Crystal record: CoPdSn4 (P4/mmm)

CoPdSn4 was modelled from CoNiSi4 (P4/mmm; itself made from NiSi2 by substitution) by replacing Si by Sn, then replacing Ni by Pd.

VASP relaxed the cell in PBEsol, with PBE PAW potentials (Co, Pd, Sn_d), a 450 eV cutoff, Gaussian smearing of 0.1 eV. A copy was also relaxed with the machine-learned potential MACE-MPA-0.

Computing times, on virtual CPUs of a shared server
Method | k-points | One run
PBEsol (VASP) | 9×9×7 | 96 s on 1 CPU
r2SCAN+rVV10 (VASP) | 9×9×7 | 4.2 min on 2 CPUs
MACE-MPA-0 | n/a | under 1 s on 1 CPU
One run is the wall time to compute the 6-atom cell from scratch, at fixed geometry with those k-points, plus any analysis of its bands, orbitals and charges, which differs between methods.

The density of states is a broadened average over interpolated bands, and can be 20% or more from the value at the Fermi level itself. The properties listed below are for a state with no moment on Co.

Property | PBEsol | MACE-MPA-0
Formation energy (eV/atom) | −0.283 | −0.232
Volume per atom (Å³) | 20.62 | 21.78
Bulk modulus (GPa) | n/a | 79
Density of states at E_F (states/eV per atom) | 0.43 | n/a
Shear modulus (GPa) | n/a | 28
Debye temperature from elasticity (K) | n/a | 222
Highest phonon at Γ (cm⁻¹) | 187 | 177

It has no band gap in PBEsol. Local-orbital RPBE in the program SIESTA disagrees on the formation energy, giving −0.093 eV/atom.

At 0 K, PBEsol finds no imaginary vibration at the zone centre.

The crystal is tetragonal (P4/mmm). Its primitive cell in POSCAR format:
CoPdSn4
1.0
4.4131 0 0
0 4.4131 0
0 0 6.3542
Sn Co Pd
4 1 1
Direct
0 0.5 0.2376
0 0.5 0.7624
0.5 0 0.7624
0.5 0 0.2376
0 0 0
0.5 0.5 0.5